Crystal record: Nb4Co2C (Fd-3m)

The starting structure is Materials Project mp-1193683.

Method
VASP relaxed the atoms and the lattice in PBE, with PBE PAW potentials (C, Co, Nb_pv), a 520 eV cutoff, Gaussian smearing of 0.1 eV and 4×4×4 k-points along the computed cell's own vectors. The spins are collinear and spin–orbit coupling is left out, so no moment has an orbital part. An atom's moment is the part within a sphere round it, so the atoms' moments needn't add up to the cell's. In a test, such moments on V to Ni lay typically 0.2 to 0.4 μB from measured ordered moments. In a test, a search of spin orders like the one below ended with antiparallel spins for three in four known antiferromagnets, and with parallel ones for seven in eight ferromagnets.

Computing times, on virtual CPUs of a shared server
Method | k-points | Work | Runs | Total CPU time
PBE (VASP) | 4×4×4 | 1 cell of 28 atoms, relaxed | 4 | 6 h
A total includes any relaxation, mostly from another method's geometry, and further runs for band edges, spin states, other properties or references, whose cells and meshes can differ.

The PBE formation energy is against the pure elements, each relaxed by the same method, and has no fitted corrections. In a test on known compounds, such values lay typically 0.05 eV per atom from measured enthalpies, and over 0.18 in one case of ten. It doesn't show whether the crystal is stable against other compounds.

Structure
The crystal is cubic (Fd-3m). Its 28-atom cell in fractional coordinates:
a, b, c = 8.28, 8.28, 8.28 Å; α, β, γ = 60°, 60°, 60°
C 0.625 0.125 0.125
C 0.125 0.625 0.125
C 0.125 0.125 0.625
C 0.125 0.125 0.125
Co 0.7461 0.418 0.418
Co 0.418 0.7461 0.418
Co 0.418 0.418 0.7461
Co 0.418 0.418 0.418
Co 0.5039 0.832 0.832
Co 0.832 0.5039 0.832
Co 0.832 0.832 0.5039
Co 0.832 0.832 0.832
Nb 0.125 0.625 0.625
Nb 0.625 0.125 0.625
Nb 0.625 0.625 0.125
Nb 0.625 0.625 0.625
Nb 0.8134 0.8134 0.1866
Nb 0.1866 0.1866 0.8134
Nb 0.8134 0.1866 0.8134
Nb 0.1866 0.8134 0.1866
Nb 0.1866 0.8134 0.8134
Nb 0.8134 0.1866 0.1866
Nb 0.4366 0.4366 0.0634
Nb 0.0634 0.0634 0.4366
Nb 0.4366 0.0634 0.4366
Nb 0.0634 0.4366 0.0634
Nb 0.0634 0.4366 0.4366
Nb 0.4366 0.0634 0.0634

Spin moments in μB, in the same order of atoms:
PBE: −0.01 −0.01 −0.01 −0.01 0.73 0.73 0.73 0.73 0.73 0.73 0.73 0.73 0.02 0.02 0.02 0.02 0.13 0.13 0.13 0.13 0.13 0.13 0.13 0.13 0.13 0.13 0.13 0.13

Results
Net spin moment of the 28-atom cell: PBE gives 7.77 μB
Formation energy: PBE gives −0.277 eV/atom
Volume: PBE gives 14.33 Å³ per atom

In PBE the state given has parallel spins, and no gap or one of under 0.1 eV. Its spins started with sizes of 2.5 μB on Co. The crystal was first relaxed from a start with parallel spins, and two other patterns of signs were then tried at that geometry. The first state is the one given. The nearest other had antiparallel spins that cancel, and lay 18 meV per atom of Co above it. An order that wasn't tried may lie lower. The relaxation kept the symmetry of the atoms and their starting spins. Any distortions of under 0.02 Å were then averaged out.